Relaxed structures: Zn2Ge3O8

Films of Zn2Ge3O8 with (100) faces were cut to different thicknesses. Each has the bulk's composition, and bare surfaces. Indices refer to the conventional cell of the ordered crystal (C2/m). The in-plane lattice was held at the bulk's, and all atoms relaxed.

The (100) surface of Zn2Ge3O8 (C2/m), 4.8 Å film, relaxed in HSE06:
13
Lattice="4.92 0 0 0 5.6912 0 0 0 16.955" pbc="T T F"
Zn 0.98 0 6.969
O 2.814 0 7.392
O 0.068 1.548 7.458
O 2.573 2.846 7.508
O 0.068 4.143 7.458
Ge 3.422 1.414 8.478
Ge 0.962 2.846 8.478
Ge 3.422 4.277 8.478
O 4.27 2.846 9.447
O 1.855 1.548 9.497
O 1.855 4.143 9.497
O 4.029 0 9.563
Zn 0.943 0 9.986

The (100) surface of Zn2Ge3O8 (C2/m), 4.8 Å film, relaxed in PBEsol:
13
Lattice="4.9496 0 0 0 5.7064 0 0 0 16.955" pbc="T T F"
Zn 0.994 0 7.033
O 2.837 0 7.374
O 0.067 1.555 7.439
O 0.067 4.151 7.439
O 2.587 2.853 7.491
Ge 3.442 1.42 8.478
Ge 0.967 2.853 8.478
Ge 3.442 4.286 8.478
O 1.868 1.555 9.516
O 4.297 2.853 9.464
O 1.868 4.151 9.516
O 4.047 0 9.581
Zn 0.941 0 9.922

The (100) surface of Zn2Ge3O8 (C2/m), 4.8 Å film, relaxed in r2SCAN:
13
Lattice="4.9263 0 0 0 5.6929 0 0 0 16.955" pbc="T T F"
Zn 0.985 0 6.993
O 2.82 0 7.386
O 0.068 1.549 7.453
O 2.576 2.846 7.501
O 0.068 4.144 7.453
Ge 3.426 1.415 8.478
Ge 0.963 2.846 8.478
Ge 3.426 4.278 8.478
O 1.858 1.549 9.502
O 4.276 2.846 9.454
O 1.858 4.144 9.502
O 4.032 0 9.57
Zn 0.941 0 9.962

The (100) surface of Zn2Ge3O8 (C2/m), 9.6 Å film, relaxed in HSE06:
26
Lattice="4.92 0 0 0 5.6912 0 0 0 21.7495" pbc="T T F"
Zn 0.957 0 7.041
O 2.792 0 7.408
O 0.053 1.567 7.424
O 0.053 4.125 7.424
O 2.568 2.846 7.516
Ge 0.948 2.846 8.42
Ge 3.428 1.398 8.48
Ge 3.428 4.293 8.48
O 4.267 2.846 9.431
O 4.105 0 9.49
O 1.84 1.551 9.54
O 1.84 4.141 9.54
Zn 0.864 0 10.503
Zn 2.021 2.846 11.247
O 1.045 1.295 12.21
O 1.045 4.396 12.21
O 3.538 0 12.318
O 3.7 2.846 12.259
Ge 1.937 0 13.329
Ge 4.377 1.447 13.27
Ge 4.377 4.244 13.27
O 0.317 0 14.233
O 2.832 1.279 14.325
O 0.093 2.846 14.341
O 2.832 4.412 14.325
Zn 1.928 2.846 14.708

The (100) surface of Zn2Ge3O8 (C2/m), 9.6 Å film, relaxed in PBEsol:
26
Lattice="4.9496 0 0 0 5.7064 0 0 0 21.7495" pbc="T T F"
Zn 0.979 0 7.137
O 2.823 0 7.407
O 0.061 1.574 7.414
O 0.061 4.133 7.414
O 2.595 2.853 7.511
Ge 0.964 2.853 8.426
Ge 3.462 1.404 8.491
Ge 3.462 4.302 8.491
O 4.146 0 9.514
O 4.306 2.853 9.461
O 1.859 1.549 9.563
O 1.859 4.158 9.563
Zn 0.878 0 10.503
Zn 2.025 2.853 11.246
O 1.044 1.304 12.187
O 3.707 2.853 12.235
O 1.044 4.402 12.187
O 3.546 0 12.289
Ge 1.938 0 13.323
Ge 4.39 1.449 13.258
Ge 4.39 4.257 13.258
O 0.307 0 14.239
O 2.841 1.279 14.336
O 0.079 2.853 14.343
O 2.841 4.427 14.336
Zn 1.923 2.853 14.612

The (100) surface of Zn2Ge3O8 (C2/m), 9.6 Å film, relaxed in r2SCAN:
26
Lattice="4.9263 0 0 0 5.6929 0 0 0 21.7495" pbc="T T F"
Zn 0.973 0 7.081
O 2.809 0 7.412
O 0.063 1.567 7.426
O 0.063 4.126 7.426
O 2.583 2.846 7.519
Ge 0.96 2.846 8.425
Ge 3.444 1.398 8.49
Ge 3.444 4.294 8.49
O 4.286 2.846 9.45
O 4.124 0 9.505
O 1.851 1.546 9.551
O 1.851 4.147 9.551
Zn 0.875 0 10.507
Zn 2.014 2.846 11.242
O 1.038 1.301 12.199
O 3.691 2.846 12.245
O 1.038 4.392 12.199
O 3.529 0 12.3
Ge 1.929 0 13.325
Ge 4.371 1.448 13.26
Ge 4.371 4.245 13.26
O 0.306 0 14.231
O 2.825 1.279 14.323
O 0.079 2.846 14.337
O 2.825 4.414 14.323
Zn 1.916 2.846 14.668

The (100) surface of Zn2Ge3O8 (C2/m), 14.4 Å film, relaxed in HSE06:
39
Lattice="4.92 0 0 0 5.6912 0 0 0 26.544" pbc="T T F"
Zn 0.944 0 7.025
O 2.779 0 7.393
O 0.04 1.566 7.413
O 0.04 4.125 7.413
O 2.555 2.846 7.502
Ge 0.936 2.846 8.409
Ge 3.414 1.399 8.466
Ge 3.414 4.292 8.466
O 4.254 2.846 9.42
O 4.085 0 9.48
O 1.828 1.552 9.525
O 1.828 4.139 9.525
Zn 0.852 0 10.47
Zn 1.999 2.846 11.258
O 1.036 1.284 12.18
O 1.036 4.407 12.18
O 3.534 0 12.33
O 3.679 2.846 12.266
Ge 1.923 0 13.272
Ge 4.383 1.468 13.272
Ge 4.383 4.223 13.272
O 0.313 0 14.214
O 0.167 2.846 14.278
O 2.811 1.284 14.364
O 2.811 4.407 14.364
Zn 1.847 2.846 15.286
Zn 2.995 0 16.074
O 2.019 1.552 17.019
O 2.019 4.139 17.019
O 4.681 0 17.064
O 4.513 2.846 17.124
Ge 0.433 1.399 18.078
Ge 2.911 2.846 18.135
Ge 0.433 4.292 18.078
O 1.292 2.846 19.042
O 3.806 1.566 19.131
O 3.806 4.125 19.131
O 1.067 0 19.151
Zn 2.902 0 19.519

The (100) surface of Zn2Ge3O8 (C2/m), 14.4 Å film, relaxed in PBEsol:
39
Lattice="4.9496 0 0 0 5.7064 0 0 0 26.544" pbc="T T F"
Zn 0.969 0 7.135
O 2.814 0 7.405
O 0.052 1.573 7.417
O 0.052 4.133 7.417
O 2.585 2.853 7.509
Ge 0.955 2.853 8.429
Ge 3.451 1.405 8.49
Ge 3.451 4.301 8.49
O 4.128 0 9.516
O 4.296 2.853 9.462
O 1.851 1.551 9.561
O 1.851 4.155 9.561
Zn 0.869 0 10.48
Zn 2.014 2.853 11.272
O 1.044 1.293 12.168
O 1.044 4.414 12.168
O 3.554 0 12.313
O 3.698 2.853 12.255
Ge 1.935 0 13.272
Ge 4.41 1.471 13.272
Ge 4.41 4.236 13.272
O 0.316 0 14.231
O 0.172 2.853 14.289
O 2.826 1.293 14.376
O 2.826 4.414 14.376
Zn 1.856 2.853 15.272
Zn 3.001 0 16.064
O 4.691 0 17.028
O 2.019 1.551 16.983
O 2.019 4.155 16.983
O 4.524 2.853 17.082
Ge 0.419 1.405 18.054
Ge 2.915 2.853 18.115
Ge 0.419 4.301 18.054
O 1.285 2.853 19.035
O 1.056 0 19.139
O 3.818 1.573 19.127
O 3.818 4.133 19.127
Zn 2.9 0 19.409

The (100) surface of Zn2Ge3O8 (C2/m), 14.4 Å film, relaxed in r2SCAN:
39
Lattice="4.9263 0 0 0 5.6929 0 0 0 26.544" pbc="T T F"
Zn 0.967 0 7.075
O 2.803 0 7.407
O 0.058 1.566 7.426
O 0.058 4.126 7.426
O 2.577 2.846 7.514
Ge 0.954 2.846 8.425
Ge 3.437 1.399 8.486
Ge 3.437 4.294 8.486
O 4.279 2.846 9.448
O 4.111 0 9.504
O 1.846 1.548 9.547
O 1.846 4.145 9.547
Zn 0.869 0 10.482
Zn 2.004 2.846 11.263
O 1.039 1.289 12.177
O 1.039 4.404 12.177
O 3.537 0 12.322
O 3.682 2.846 12.261
Ge 1.926 0 13.272
Ge 4.389 1.47 13.272
Ge 4.389 4.223 13.272
O 0.314 0 14.222
O 0.17 2.846 14.283
O 2.813 1.289 14.367
O 2.813 4.404 14.367
Zn 1.848 2.846 15.28
Zn 2.983 0 16.062
O 4.667 0 17.04
O 2.005 1.548 16.997
O 2.005 4.145 16.997
O 4.499 2.846 17.096
Ge 0.415 1.399 18.058
Ge 2.897 2.846 18.119
Ge 0.415 4.294 18.058
O 1.275 2.846 19.03
O 1.049 0 19.137
O 3.794 1.566 19.118
O 3.794 4.126 19.118
Zn 2.885 0 19.469
